Crystal record: VMoCu14 (Imm2)

This crystal was modelled from VNi7 (P-6m2) by replacing 50% of the V by Mo in an ordered pattern, then replacing Ni by Cu.

The DFT code relaxed the cell in r2SCAN, with the DFT code's soft PAW datasets, plane waves to 500 eV, Gaussian smearing of 0.1 eV. A copy was also relaxed with PBEsol.

Computing times, on virtual CPUs of a shared AMD EPYC server
Method | k-points | One run
r2SCAN | 7×7×7 | 2.4 min on 8 CPUs
PBEsol | 7×7×7 | 1.8 min on 6 CPUs
r2SCAN+rVV10 | 7×7×7 | 5.4 min on 2 CPUs
One run is the wall time to compute the 16-atom cell from scratch, at fixed geometry with those k-points, plus any analysis of its bands, orbitals and charges, which differs between methods.

r2SCAN tends to overstate a metal's moments. The spins were started parallel, and another order may lie lower.

Formation energy (eV/atom): r2SCAN gives 0.174, PBEsol gives 0.178
Spin moment per atom (μB): r2SCAN gives 0.16, PBEsol gives 0.12
Volume per atom (Å³): r2SCAN gives 12.04, PBEsol gives 11.84

It has no band gap in r2SCAN, and the states at the Fermi level are mainly Mo d, Cu d and V d. The hybrid HSE06 in a DFT program has no result, as its electronic state failed the program's own checks.

At 0 K, the machine-learned potential PET-OMat-S finds no imaginary vibration in a supercell of 32 atoms. In r2SCAN it is unstable against its elements.

The crystal is orthorhombic (Imm2). Its primitive cell in fractional coordinates:
a, b, c = 5.135, 6.646, 6.646 Å; α, β, γ = 101.61°, 112.72°, 67.28°
Mo 0.0004 0.9996 0.0004
V 0.9994 0.5006 0.4994
Cu 0.6665 0.5846 0.9177
Cu 0.6665 0.0823 0.4154
Cu 0.0023 0.2494 0.7506
Cu 0.0051 0.7485 0.2515
Cu 0.499 0.2494 0.7506
Cu 0.4979 0.7485 0.2515
Cu 0.5012 0.4988 0.5012
Cu 0.4966 0.0034 0.9966
Cu 0.6622 0.3364 0.1673
Cu 0.6622 0.8327 0.6636
Cu 0.1687 0.3364 0.1673
Cu 0.1687 0.8327 0.6636
Cu 0.1683 0.5798 0.9164
Cu 0.1683 0.0836 0.4202